Relaxed structures: ZnAl2Se3Te

In ZnAl2Se3Te, a fraction x of the Al atoms was replaced by Ga. Every composition used one cell of 7 atoms with 2 of these sites, and the atoms and the lattice relaxed.

ZnAl2Se3Te (P1), relaxed in LDA (CP2K):
7
Lattice="5.5845 0.008 -0.0011 -0.1104 5.5985 -0.0092 -2.6876 -2.7031 5.4981" pbc="T T T"
Zn 0.005 -0.001 0.006
Al 2.641 2.896 0.005
Se 1.389 1.435 1.437
Se 3.993 4.284 1.427
Al -0.135 2.825 2.665
Te 1.529 -1.138 3.94
Se -1.496 1.417 4.043

ZnAlGaSe3Te (P1), relaxed in LDA (CP2K):
7
Lattice="5.5702 0.0073 -0.0037 -0.1108 5.5863 -0.0106 -2.683 -2.6984 5.5263" pbc="T T T"
Al 2.63 2.891 0.004
Zn -0.104 5.581 -0.005
Se 1.398 1.417 1.435
Se 3.97 4.291 1.422
Ga -0.13 2.825 2.689
Te 1.537 -1.125 3.964
Se -1.514 1.395 4.064

ZnGa2Se3Te (P1), relaxed in PBEsol (our DFT code):
7
Lattice="5.612 0.0046 0.0014 -0.1144 5.643 -0.0067 -2.6967 -2.7203 5.5482" pbc="T T T"
Zn 0.003 0.001 0.013
Se 4.001 4.331 1.445
Se 1.402 1.426 1.458
Ga -0.13 2.857 2.702
Te 1.562 -1.137 3.969
Se -1.531 1.429 4.081
Ga -0.04 0.185 5.542

ZnGa2Se3Te (P1), relaxed in LDA (CP2K):
7
Lattice="5.5663 0.0089 -0.0027 -0.1091 5.5928 -0.0113 -2.6809 -2.7029 5.5158" pbc="T T T"
Zn 0.006 -0.001 0.014
Se 3.966 4.308 1.432
Se 1.401 1.404 1.451
Ga -0.131 2.828 2.682
Te 1.551 -1.124 3.941
Se -1.531 1.404 4.045
Ga -0.046 0.181 5.506
